WMoNi6 (P-6m2)

This crystal was built from WMoCo6 (P-6m2; itself made from WCo3 by substitution) by replacing Co by Ni.

PBE: plane-wave DFT (VASP), gave the structure
MACE-MPA-0: machine-learned potential, relaxed for itself

Computing times, on virtual CPUs of a shared server
Method | k-points | One run
PBE (VASP) | 8×8×9 | not given
r2SCAN (Quantum ESPRESSO) | 8×8×9 | 10 min on 12 CPUs
MACE-MPA-0 | n/a | under 1 s on 1 CPU
One run is the wall time to compute the 8-atom cell from scratch, at fixed geometry with those k-points, plus any analysis of its bands, orbitals and charges, which differs between methods.

The density of states is a broadened average over interpolated bands, and can be 20% or more from the value at the Fermi level itself. The properties listed below are for a state with no moment on Ni.

Formation energy (eV/atom): PBE gives −0.043, MACE-MPA-0 gives −0.056
Volume per atom (Å³): PBE gives 11.97, MACE-MPA-0 gives 11.97
Bulk modulus (GPa): MACE-MPA-0 gives 210
Density of states within 0.4 eV of E_F (states/eV per atom): PBE gives 0.95

It has no band gap in PBE, and the states at the Fermi level are mainly Ni d and Mo d.

At 0 K, MACE-MPA-0 finds no imaginary vibration in a supercell of 64 atoms.

data_WMoNi6
_symmetry_space_group_name_H-M 'P-6m2'
_symmetry_Int_Tables_number 187
_cell_length_a 5.087
_cell_length_b 5.087
_cell_length_c 4.272
_cell_angle_alpha 90
_cell_angle_beta 90
_cell_angle_gamma 120
loop_
_atom_site_label
_atom_site_fract_x
_atom_site_fract_y
_atom_site_fract_z
Ni1 0.3351 0.1676 0
Ni2 0.1672 0.3345 0.5
Mo1 0.6667 0.3333 0.5
W1 0.3333 0.6667 0